Tetragonal Cu2YMnSe4 from first principles

Cu2YMnSe4 was modelled from Cu2InMnSe4 (I-42m) by replacing In by Y.

We optimised the atoms and lattice with plane-wave PBEsol in GPAW, keeping the symmetry. For comparison we relaxed it with the machine-learned potential MACE-MPA-0 and r2SCAN (VASP).

Computing times, on virtual CPUs of a shared Intel Xeon server
Method | k-points | One run
PBEsol (GPAW) | 9×9×9 | 3.7 min on 8 CPUs
MS-PBEl (VASP) | 9×9×9 | not given
r2SCAN (VASP) | 9×9×9 | not given
HSE06 (VASP) | 5×5×5 | not given
MACE-MPA-0 | n/a | under 1 s on 1 CPU
PBEsol+DMFT (w2dynamics) | 6×6×6 | not given
One run is the wall time to compute the 8-atom cell from scratch, at fixed geometry with those k-points, plus any analysis of its bands, orbitals and charges, which differs between methods. DMFT's k-points and times are for primitive cells, which can have fewer atoms, and one run covers its bands and all the iterations of its loop.

The formation energy's elemental references include antiferromagnetic fcc Mn. The density of states is a broadened average over interpolated bands, and can be 20% or more from the value at the Fermi level itself. The spins were started parallel, and another order may lie lower.

data_Cu2YMnSe4
_symmetry_space_group_name_H-M 'I-42m'
_symmetry_Int_Tables_number 121
_cell_length_a 5.818
_cell_length_b 5.818
_cell_length_c 11.057
_cell_angle_alpha 90
_cell_angle_beta 90
_cell_angle_gamma 90
loop_
_atom_site_label
_atom_site_fract_x
_atom_site_fract_y
_atom_site_fract_z
Mn1 0 0 0
Cu1 0 0.5 0.25
Se1 0.2744 0.2744 0.361
Y1 0 0 0.5

At 0 K, MACE-MPA-0 finds no imaginary vibration in a supercell of 64 atoms.

Property | PBEsol | MACE-MPA-0 | r2SCAN
Formation energy (eV/atom) | −0.591 | −0.684 | −0.878
Spin moment per atom (μB) | 0.50 | n/a | 0.50
Volume per atom (Å³) | 23.39 | 24.80 | 24.38
Bulk modulus (GPa) | n/a | 52 | n/a
Density of states at E_F (states/eV per atom) | 0.52 | n/a | 0.47

It has no band gap in PBEsol, and the states at the Fermi level are mainly Cu d, Se p and Mn d. Dynamical mean-field theory (PBEsol+DMFT in w2dynamics; U = 6 eV and J = 0.76 eV on Mn d; a static U of 3 eV on Se p) describes the paramagnet at 600 K. Such results depend on U and J, and some true Mott insulators stay metals. The paramagnet is a metal whose carriers scatter off the localised d electrons of Mn, so no mass enhancement is given. It has unscreened d moments of up to 4.1 μB.